Relaxed structures: Cu2GeTe3

The crystal structure of Cu2GeTe3 was changed from Cc to Imm2 or Fdd2. The composition was held, and the atoms and the lattice relaxed within each structure's symmetry.

Cu2GeTe3 (Fdd2), relaxed in r2SCAN (VASP):
{"group": "Fdd2", "cell": {"a": 8.476, "b": 25.395, "c": 11.966}, "sites": [["Cu", "8a", 0, 0, 0.0004], ["Cu", "8a", 0, 0, 0.5047], ["Cu", "16b", 0.0087, 0.3322, 0.0074], ["Ge", "16b", 0.0123, 0.1676, 0.0058], ["Te", "16b", 0.0024, 0.2489, 0.6342], ["Te", "16b", 0.0073, 0.0836, 0.6228], ["Te", "16b", 0.008, 0.42, 0.6335]]}

Cu2GeTe3 (Fdd2), relaxed in PBEsol (GPAW):
{"group": "Fdd2", "cell": {"a": 8.41, "b": 25.178, "c": 11.877}, "sites": [["Cu", "8a", 0, 0, 0], ["Cu", "8a", 0, 0, 0.5048], ["Cu", "16b", 0.0086, 0.3323, 0.0074], ["Ge", "16b", 0.0119, 0.1675, 0.0058], ["Te", "16b", 0.0025, 0.2481, 0.6351], ["Te", "16b", 0.0096, 0.0835, 0.6219], ["Te", "16b", 0.0099, 0.4207, 0.6336]]}
